Relaxed structures: Ba4SO3

In Ba4SO3, every Ba atom was replaced by Sr or Pb. Each began in the structure of Ba4SO3, and the atoms and the lattice relaxed within its symmetry.

Ba4SO3 (P-43m), relaxed in r2SCAN (VASP):
{"group": "P-43m", "cell": {"a": 6.171}, "sites": [["Ba", "4e", 0.2257, 0.2257, 0.7743], ["O", "3d", 0, 0, 0.5], ["S", "1b", 0.5, 0.5, 0.5]]}

Ba4SO3 (P-43m), relaxed in PBEsol (VASP):
{"group": "P-43m", "cell": {"a": 6.099}, "sites": [["Ba", "4e", 0.2259, 0.2259, 0.7741], ["O", "3d", 0, 0, 0.5], ["S", "1b", 0.5, 0.5, 0.5]]}

Ba4SO3 (P-43m), relaxed in LDA (Quantum ESPRESSO):
{"group": "P-43m", "cell": {"a": 6.066}, "sites": [["Ba", "4e", 0.2256, 0.2256, 0.7744], ["O", "3d", 0, 0, 0.5], ["S", "1b", 0.5, 0.5, 0.5]]}

Ba4SO3 (P-43m), relaxed in revTPSS (VASP):
{"group": "P-43m", "cell": {"a": 6.178}, "sites": [["Ba", "4e", 0.2259, 0.2259, 0.7741], ["O", "3d", 0, 0, 0.5], ["S", "1b", 0.5, 0.5, 0.5]]}

Ba4SO3 (P-43m), relaxed in MS-B86bl (VASP):
{"group": "P-43m", "cell": {"a": 6.207}, "sites": [["Ba", "4e", 0.2267, 0.2267, 0.7733], ["O", "3d", 0, 0, 0.5], ["S", "1b", 0.5, 0.5, 0.5]]}

Ba4SO3 (P-43m), relaxed in B1WC (VASP):
{"group": "P-43m", "cell": {"a": 6.098}, "sites": [["Ba", "4e", 0.2257, 0.2257, 0.7743], ["O", "3d", 0, 0, 0.5], ["S", "1b", 0.5, 0.5, 0.5]]}

Sr4SO3 (P-43m), relaxed in PBEsol (VASP):
{"group": "P-43m", "cell": {"a": 5.792}, "sites": [["O", "3d", 0, 0, 0.5], ["S", "1b", 0.5, 0.5, 0.5], ["Sr", "4e", 0.2274, 0.2274, 0.7726]]}

Sr4SO3 (P-43m), relaxed in MS-B86bl (VASP):
{"group": "P-43m", "cell": {"a": 5.9}, "sites": [["O", "3d", 0, 0, 0.5], ["S", "1b", 0.5, 0.5, 0.5], ["Sr", "4e", 0.2281, 0.2281, 0.7719]]}

Sr4SO3 (P-43m), relaxed in B1WC (VASP):
{"group": "P-43m", "cell": {"a": 5.784}, "sites": [["O", "3d", 0, 0, 0.5], ["S", "1b", 0.5, 0.5, 0.5], ["Sr", "4e", 0.2273, 0.2273, 0.7727]]}

Pb4SO3 (P-43m), unstable to distortion according to a learned potential, relaxed in PBEsol (VASP):
{"group": "P-43m", "cell": {"a": 5.783}, "sites": [["O", "3d", 0, 0, 0.5], ["Pb", "4e", 0.2215, 0.2215, 0.7785], ["S", "1b", 0.5, 0.5, 0.5]]}

Pb4SO3 (P-43m), unstable to distortion according to a learned potential, relaxed in LDA (Quantum ESPRESSO):
{"group": "P-43m", "cell": {"a": 5.715}, "sites": [["O", "3d", 0, 0, 0.5], ["Pb", "4e", 0.2206, 0.2206, 0.7794], ["S", "1b", 0.5, 0.5, 0.5]]}

Pb4SO3 (P-43m), unstable to distortion according to a learned potential, relaxed in revTPSS (VASP):
{"group": "P-43m", "cell": {"a": 5.807}, "sites": [["O", "3d", 0, 0, 0.5], ["Pb", "4e", 0.2197, 0.2197, 0.7803], ["S", "1b", 0.5, 0.5, 0.5]]}

Pb4SO3 (P-43m), unstable to distortion according to a learned potential, relaxed in MS-B86bl (VASP):
{"group": "P-43m", "cell": {"a": 5.867}, "sites": [["O", "3d", 0, 0, 0.5], ["Pb", "4e", 0.2222, 0.2222, 0.7778], ["S", "1b", 0.5, 0.5, 0.5]]}

Pb4SO3 (P-43m), held on the lattice of Ba4SO3, relaxed in r2SCAN (VASP):
{"group": "P-43m", "cell": {"a": 6.171}, "sites": [["O", "3d", 0, 0, 0.5], ["Pb", "4e", 0.2243, 0.2243, 0.7757], ["S", "1b", 0.5, 0.5, 0.5]]}

Pb4SO3 (P-43m), held on the lattice of Ba4SO3, relaxed in PBEsol (VASP):
{"group": "P-43m", "cell": {"a": 6.099}, "sites": [["O", "3d", 0, 0, 0.5], ["Pb", "4e", 0.2237, 0.2237, 0.7763], ["S", "1b", 0.5, 0.5, 0.5]]}

Pb4SO3 (P-43m), held on the lattice of Ba4SO3, relaxed in MS-B86bl (VASP):
{"group": "P-43m", "cell": {"a": 6.207}, "sites": [["O", "3d", 0, 0, 0.5], ["Pb", "4e", 0.2251, 0.2251, 0.7749], ["S", "1b", 0.5, 0.5, 0.5]]}
